ScGaAl (P-6m2)

The starting structure is a calculated one from the Alexandria database (agm001267627).

How was it computed?
Our DFT code relaxed the cell in r2SCAN, with our DFT code's soft PAW datasets, plane waves to 500 eV, Gaussian smearing of 0.1 eV. A copy was also relaxed with PBEsol (our DFT code).

Computing times, on virtual CPUs of a shared AMD EPYC server
Method | k-points | One run
r2SCAN (our DFT code) | 10×10×12 | 32 s on 1 CPU
r2SCAN (VASP) | 10×10×12 | not given
PBEsol (our DFT code) | 10×10×12 | 19 s on 1 CPU
MS1 (VASP) | 10×10×12 | not given
SCAN (GPAW) | 10×10×12 | not given
HSE06 (our DFT code) | 8×8×10 | 55 s on 2 CPUs
One run is the wall time to compute the 3-atom cell from scratch, at fixed geometry with those k-points, plus any analysis of its bands, orbitals and charges, which differs between methods.

The plasma energy is the unscreened one, from the bands' slopes on the Fermi surface, which was sampled on a fine grid of its own, and not on the k-mesh. It is not the plasmon's energy, which is shifted by transitions between bands. Among metals that have been measured, Drude fits to optical data mostly come within 10% of such values for simple and noble metals. They are up to about 40% lower for transition metals and their compounds, and lower still for strongly correlated ones. The mean over directions is a root mean square, and can be far from the value in any one direction: here the values in the basal plane and along c differ by a factor of up to 1.5. The product ρλ of resistivity and mean free path follows from the Fermi surface alone, which was sampled on a fine grid of its own, and not on the k-mesh. It assumes one mean free path λ for all electrons, and gives neither ρ nor λ by itself. The smaller it is, the less resistivity a thin film's or wire's surfaces add. As a guide to real films it is rough: among metals that have been measured, fits to resistivity against thickness match it for some, and are larger for most, at times tenfold. The mean over directions is a harmonic one, and can be far from the value in any one direction: here the values in the basal plane and along c differ by a factor of up to 2.0.

Where are the atoms?
The crystal is hexagonal (P-6m2). Its primitive cell in extended XYZ format, in Å:
3
Lattice="4.3548 0 0 -2.1774 3.7714 0 0 0 3.2337" pbc="T T T"
Al 2.177 1.257 1.617
Sc 0 0 0
Ga 0 2.514 1.617

What does the calculation predict?
Method | Formation energy (eV/atom) | Volume per atom (Å³) | Drude plasma energy (mean over directions), in eV | Resistivity times mean free path, ρλ (mean over directions), in 10⁻¹⁶ Ω m²
r2SCAN | −0.592 | 17.70 | 4.70 | 15.3
PBEsol | −0.568 | 17.37 | 4.56 | 15.3

It has no band gap in r2SCAN, and the states at the Fermi level are mainly Sc d. It has none in HSE06 either. RPA@r2SCAN in the program VASP has no result, as it didn't converge within the allowed steps.

What is known of its stability?
At 0 K, PBEsol finds no imaginary vibration in a supercell of 192 atoms, though the machine-learned potential PET-OMAD-S finds it unstable, with imaginary vibration in a supercell of 48 atoms (down to 50i cm⁻¹).